Relaxed structures: Nb2C

In Nb2C, every Nb atom was replaced by V or Ta. Each began in the structure of Nb2C, and the atoms and the lattice relaxed within its symmetry.

V2C (P-3m1), held on the lattice of Nb2C, relaxed in PBE (Quantum ESPRESSO):
{"group": "P-3m1", "cell": {"a": 3.135, "c": 4.986}, "sites": [["C", "1a", 0, 0, 0], ["V", "2d", "1/3", "2/3", 0.2023]]}
